Relaxed structures: Cu3In2Sn

In Cu3In2Sn, every Sn atom was replaced by Sb or Bi. Each began in the structure of Cu3In2Sn, and the atoms and the lattice relaxed within its symmetry.

Cu3In2Sn (Amm2), unstable to distortion according to a learned potential, relaxed in PBEsol (GPAW):
{"group": "Amm2", "cell": {"a": 4.177, "b": 4.179, "c": 12.121}, "sites": [["Cu", "2a", 0, 0, 0.9917], ["Cu", "2b", 0.5, 0, 0.4925], ["Cu", "2b", 0.5, 0, 0.8727], ["In", "2a", 0, 0, 0.6519], ["In", "2b", 0.5, 0, 0.1412], ["Sn", "2a", 0, 0, 0.3499]]}

Cu3In2Sb (Amm2), unstable to distortion according to a learned potential, relaxed in PBEsol (GPAW):
{"group": "Amm2", "cell": {"a": 4.158, "b": 4.159, "c": 12.497}, "sites": [["Cu", "2a", 0, 0, 0.992], ["Cu", "2b", 0.5, 0, 0.4904], ["Cu", "2b", 0.5, 0, 0.8778], ["In", "2a", 0, 0, 0.6499], ["In", "2b", 0.5, 0, 0.1372], ["Sb", "2a", 0, 0, 0.3526]]}

Cu3In2Bi (Amm2), unstable to distortion according to a learned potential, relaxed in PBEsol (GPAW):
{"group": "Amm2", "cell": {"a": 4.194, "b": 4.2, "c": 12.924}, "sites": [["Bi", "2a", 0, 0, 0.345], ["Cu", "2a", 0, 0, 0.994], ["Cu", "2b", 0.5, 0, 0.4951], ["Cu", "2b", 0.5, 0, 0.8926], ["In", "2a", 0, 0, 0.64], ["In", "2b", 0.5, 0, 0.1334]]}
